Relaxed structures: MgCu2In

In MgCu2In, one Cu atom in 12 was replaced by Ni, Ag or Au. All runs used one cell of 24 atoms, in which the atoms and the lattice relaxed.

MgCu2In (P63/mmc), relaxed in r2SCAN (our DFT code):
{"group": "P6_3/mmc", "cell": {"a": 4.357, "c": 8.026}, "sites": [["Cu", "4f", "1/3", "2/3", 0.5935], ["In", "2a", 0, 0, 0], ["Mg", "2c", "1/3", "2/3", 0.25]]}

MgCu2In (P63/mmc), relaxed in PBEsol (our DFT code):
{"group": "P6_3/mmc", "cell": {"a": 4.342, "c": 7.971}, "sites": [["Cu", "4f", "1/3", "2/3", 0.0931], ["In", "2a", 0, 0, 0], ["Mg", "2d", "1/3", "2/3", 0.75]]}

MgCu2In (P63/mmc), relaxed in SG4 (VASP):
{"group": "P6_3/mmc", "cell": {"a": 4.351, "c": 7.967}, "sites": [["Cu", "4f", "1/3", "2/3", 0.0926], ["In", "2a", 0, 0, 0], ["Mg", "2d", "1/3", "2/3", 0.75]]}

MgCu2In (P63/mmc), relaxed in r2SCAN+rVV10 (our DFT code):
{"group": "P6_3/mmc", "cell": {"a": 4.342, "c": 7.987}, "sites": [["Cu", "4f", "1/3", "2/3", 0.5934], ["In", "2a", 0, 0, 0], ["Mg", "2c", "1/3", "2/3", 0.25]]}

MgCu2In (P63/mmc), relaxed in HSE06 (our DFT code):
{"group": "P6_3/mmc", "cell": {"a": 4.403, "c": 8.097}, "sites": [["Cu", "4f", "1/3", "2/3", 0.092], ["In", "2a", 0, 0, 0], ["Mg", "2d", "1/3", "2/3", 0.75]]}

Ni substituting for Cu in MgCu2In (P63/mmc), 1 in 12, relaxed in r2SCAN (our DFT code):
{"group": "P31m", "cell": {"a": 7.558, "c": 7.954}, "sites": [["Cu", "1a", 0, 0, 0.904], ["Cu", "2b", "1/3", "2/3", 0.5918], ["Cu", "2b", "1/3", "2/3", 0.9065], ["Cu", "3c", 0, 0.3337, 0.0924], ["Cu", "3c", 0, 0.3367, 0.408], ["In", "3c", 0, 0.6669, 0.9992], ["In", "3c", 0, 0.6713, 0.5058], ["Mg", "1a", 0, 0, 0.2522], ["Mg", "2b", "1/3", "2/3", 0.2502], ["Mg", "3c", 0, 0.3285, 0.7485], ["Ni", "1a", 0, 0, 0.5852]]}

Ni substituting for Cu in MgCu2In (P63/mmc), 1 in 12, relaxed in PBEsol (our DFT code):
{"group": "P31m", "cell": {"a": 7.531, "c": 7.904}, "sites": [["Cu", "1a", 0, 0, 0.9041], ["Cu", "2b", "1/3", "2/3", 0.5916], ["Cu", "2b", "1/3", "2/3", 0.9067], ["Cu", "3c", 0, 0.3337, 0.0922], ["Cu", "3c", 0, 0.3365, 0.4083], ["In", "3c", 0, 0.6669, 0.9994], ["In", "3c", 0, 0.6711, 0.5054], ["Mg", "1a", 0, 0, 0.2521], ["Mg", "2b", "1/3", "2/3", 0.2502], ["Mg", "3c", 0, 0.3286, 0.7486], ["Ni", "1a", 0, 0, 0.5854]]}

Ni substituting for Cu in MgCu2In (P63/mmc), 1 in 12, relaxed in SG4 (VASP):
{"group": "P31m", "cell": {"a": 7.546, "c": 7.899}, "sites": [["Cu", "1a", 0, 0, 0.9046], ["Cu", "2b", "1/3", "2/3", 0.591], ["Cu", "2b", "1/3", "2/3", 0.9072], ["Cu", "3c", 0, 0.6635, 0.4088], ["Cu", "3c", 0, 0.6664, 0.0915], ["In", "3c", 0, 0.3289, 0.5054], ["In", "3c", 0, 0.3331, 0.9994], ["Mg", "1a", 0, 0, 0.2522], ["Mg", "2b", "1/3", "2/3", 0.2502], ["Mg", "3c", 0, 0.6714, 0.7486], ["Ni", "1a", 0, 0, 0.5852]]}

Ni substituting for Cu in MgCu2In (P63/mmc), 1 in 12, relaxed in r2SCAN+rVV10 (our DFT code):
{"group": "P31m", "cell": {"a": 7.531, "c": 7.914}, "sites": [["Cu", "1a", 0, 0, 0.0958], ["Cu", "2b", "1/3", "2/3", 0.0934], ["Cu", "2b", "1/3", "2/3", 0.4083], ["Cu", "3c", 0, 0.6634, 0.5919], ["Cu", "3c", 0, 0.6663, 0.9077], ["In", "3c", 0, 0.3289, 0.4944], ["In", "3c", 0, 0.3331, 0.0008], ["Mg", "1a", 0, 0, 0.7479], ["Mg", "2b", "1/3", "2/3", 0.7498], ["Mg", "3c", 0, 0.6713, 0.2514], ["Ni", "1a", 0, 0, 0.4146]]}

Ni substituting for Cu in MgCu2In (P63/mmc), 1 in 12, relaxed in HSE06 (our DFT code):
{"group": "P31m", "cell": {"a": 7.63, "c": 8.019}, "sites": [["Cu", "1a", 0, 0, 0.9064], ["Cu", "2b", "1/3", "2/3", 0.5898], ["Cu", "2b", "1/3", "2/3", 0.9068], ["Cu", "3c", 0, 0.3333, 0.0908], ["Cu", "3c", 0, 0.3381, 0.4091], ["In", "3c", 0, 0.6665, 0.9994], ["In", "3c", 0, 0.673, 0.5072], ["Mg", "1a", 0, 0, 0.2542], ["Mg", "2b", "1/3", "2/3", 0.2499], ["Mg", "3c", 0, 0.3263, 0.748], ["Ni", "1a", 0, 0, 0.5827]]}

Ag substituting for Cu in MgCu2In (P63/mmc), 1 in 12, relaxed in r2SCAN (our DFT code):
{"group": "P31m", "cell": {"a": 7.589, "c": 8.085}, "sites": [["Ag", "1a", 0, 0, 0.5998], ["Cu", "1a", 0, 0, 0.922], ["Cu", "2b", "1/3", "2/3", 0.5954], ["Cu", "2b", "1/3", "2/3", 0.9071], ["Cu", "3c", 0, 0.6678, 0.0934], ["Cu", "3c", 0, 0.6705, 0.4047], ["In", "3c", 0, 0.3347, 0.0012], ["In", "3c", 0, 0.3423, 0.4907], ["Mg", "1a", 0, 0, 0.2495], ["Mg", "2b", "1/3", "2/3", 0.2488], ["Mg", "3c", 0, 0.6606, 0.7521]]}

Ag substituting for Cu in MgCu2In (P63/mmc), 1 in 12, relaxed in PBEsol (our DFT code):
{"group": "P31m", "cell": {"a": 7.562, "c": 8.028}, "sites": [["Ag", "1a", 0, 0, 0.4013], ["Cu", "1a", 0, 0, 0.078], ["Cu", "2b", "1/3", "2/3", 0.0924], ["Cu", "2b", "1/3", "2/3", 0.4049], ["Cu", "3c", 0, 0.6679, 0.9069], ["Cu", "3c", 0, 0.6708, 0.5948], ["In", "3c", 0, 0.3348, 0.999], ["In", "3c", 0, 0.3424, 0.509], ["Mg", "1a", 0, 0, 0.7505], ["Mg", "2b", "1/3", "2/3", 0.751], ["Mg", "3c", 0, 0.6611, 0.2481]]}

Ag substituting for Cu in MgCu2In (P63/mmc), 1 in 12, relaxed in SG4 (VASP):
{"group": "P31m", "cell": {"a": 7.576, "c": 8.023}, "sites": [["Ag", "1a", 0, 0, 0.402], ["Cu", "1a", 0, 0, 0.0782], ["Cu", "2b", "1/3", "2/3", 0.0919], ["Cu", "2b", "1/3", "2/3", 0.4056], ["Cu", "3c", 0, 0.6678, 0.9074], ["Cu", "3c", 0, 0.6707, 0.594], ["In", "3c", 0, 0.3347, 0.9992], ["In", "3c", 0, 0.342, 0.5088], ["Mg", "1a", 0, 0, 0.7505], ["Mg", "2b", "1/3", "2/3", 0.7509], ["Mg", "3c", 0, 0.6612, 0.2481]]}

Ag substituting for Cu in MgCu2In (P63/mmc), 1 in 12, relaxed in r2SCAN+rVV10 (our DFT code):
{"group": "P31m", "cell": {"a": 7.561, "c": 8.045}, "sites": [["Ag", "1a", 0, 0, 0.5996], ["Cu", "1a", 0, 0, 0.9221], ["Cu", "2b", "1/3", "2/3", 0.5952], ["Cu", "2b", "1/3", "2/3", 0.9072], ["Cu", "3c", 0, 0.3295, 0.4049], ["Cu", "3c", 0, 0.3322, 0.0933], ["In", "3c", 0, 0.6577, 0.4906], ["In", "3c", 0, 0.6653, 0.0012], ["Mg", "1a", 0, 0, 0.2495], ["Mg", "2b", "1/3", "2/3", 0.2488], ["Mg", "3c", 0, 0.3392, 0.7521]]}

Ag substituting for Cu in MgCu2In (P63/mmc), 1 in 12, relaxed in HSE06 (our DFT code):
{"group": "P31m", "cell": {"a": 7.668, "c": 8.15}, "sites": [["Ag", "1a", 0, 0, 0.402], ["Cu", "1a", 0, 0, 0.0779], ["Cu", "2b", "1/3", "2/3", 0.0912], ["Cu", "2b", "1/3", "2/3", 0.4061], ["Cu", "3c", 0, 0.3295, 0.5933], ["Cu", "3c", 0, 0.3324, 0.9081], ["In", "3c", 0, 0.658, 0.5092], ["In", "3c", 0, 0.6654, 0.9989], ["Mg", "1a", 0, 0, 0.7506], ["Mg", "2b", "1/3", "2/3", 0.751], ["Mg", "3c", 0, 0.3393, 0.2481]]}

Au substituting for Cu in MgCu2In (P63/mmc), 1 in 12, relaxed in r2SCAN (our DFT code):
{"group": "P31m", "cell": {"a": 7.588, "c": 8.082}, "sites": [["Au", "1a", 0, 0, 0.3975], ["Cu", "1a", 0, 0, 0.076], ["Cu", "2b", "1/3", "2/3", 0.0944], ["Cu", "2b", "1/3", "2/3", 0.4052], ["Cu", "3c", 0, 0.6693, 0.9076], ["Cu", "3c", 0, 0.6697, 0.5968], ["In", "3c", 0, 0.3362, 0.9966], ["In", "3c", 0, 0.3426, 0.5087], ["Mg", "1a", 0, 0, 0.7481], ["Mg", "2b", "1/3", "2/3", 0.7517], ["Mg", "3c", 0, 0.6642, 0.2489]]}

Au substituting for Cu in MgCu2In (P63/mmc), 1 in 12, relaxed in PBEsol (our DFT code):
{"group": "P31m", "cell": {"a": 7.561, "c": 8.027}, "sites": [["Au", "1a", 0, 0, 0.3989], ["Cu", "1a", 0, 0, 0.0763], ["Cu", "2b", "1/3", "2/3", 0.0936], ["Cu", "2b", "1/3", "2/3", 0.4053], ["Cu", "3c", 0, 0.3296, 0.5962], ["Cu", "3c", 0, 0.3308, 0.9078], ["In", "3c", 0, 0.657, 0.5086], ["In", "3c", 0, 0.664, 0.9971], ["Mg", "1a", 0, 0, 0.7485], ["Mg", "2b", "1/3", "2/3", 0.7515], ["Mg", "3c", 0, 0.3359, 0.2488]]}

Au substituting for Cu in MgCu2In (P63/mmc), 1 in 12, relaxed in SG4 (VASP):
{"group": "P31m", "cell": {"a": 7.574, "c": 8.02}, "sites": [["Au", "1a", 0, 0, 0.5997], ["Cu", "1a", 0, 0, 0.9228], ["Cu", "2b", "1/3", "2/3", 0.5941], ["Cu", "2b", "1/3", "2/3", 0.9069], ["Cu", "3c", 0, 0.3296, 0.4048], ["Cu", "3c", 0, 0.3311, 0.0919], ["In", "3c", 0, 0.6572, 0.4918], ["In", "3c", 0, 0.6642, 0.0027], ["Mg", "1a", 0, 0, 0.2511], ["Mg", "2b", "1/3", "2/3", 0.2487], ["Mg", "3c", 0, 0.3354, 0.7511]]}

Au substituting for Cu in MgCu2In (P63/mmc), 1 in 12, relaxed in r2SCAN+rVV10 (our DFT code):
{"group": "P31m", "cell": {"a": 7.56, "c": 8.041}, "sites": [["Au", "1a", 0, 0, 0.6021], ["Cu", "1a", 0, 0, 0.9239], ["Cu", "2b", "1/3", "2/3", 0.5948], ["Cu", "2b", "1/3", "2/3", 0.9058], ["Cu", "3c", 0, 0.33, 0.4034], ["Cu", "3c", 0, 0.3308, 0.0924], ["In", "3c", 0, 0.6572, 0.4912], ["In", "3c", 0, 0.6639, 0.0033], ["Mg", "1a", 0, 0, 0.2517], ["Mg", "2b", "1/3", "2/3", 0.2483], ["Mg", "3c", 0, 0.3359, 0.7512]]}

Au substituting for Cu in MgCu2In (P63/mmc), 1 in 12, relaxed in HSE06 (our DFT code):
{"group": "P31m", "cell": {"a": 7.66, "c": 8.149}, "sites": [["Au", "1a", 0, 0, 0.4011], ["Cu", "1a", 0, 0, 0.0778], ["Cu", "2b", "1/3", "2/3", 0.0929], ["Cu", "2b", "1/3", "2/3", 0.4064], ["Cu", "3c", 0, 0.669, 0.909], ["Cu", "3c", 0, 0.6697, 0.595], ["In", "3c", 0, 0.3358, 0.9964], ["In", "3c", 0, 0.3422, 0.5075], ["Mg", "1a", 0, 0, 0.7489], ["Mg", "2b", "1/3", "2/3", 0.7513], ["Mg", "3c", 0, 0.6657, 0.2491]]}
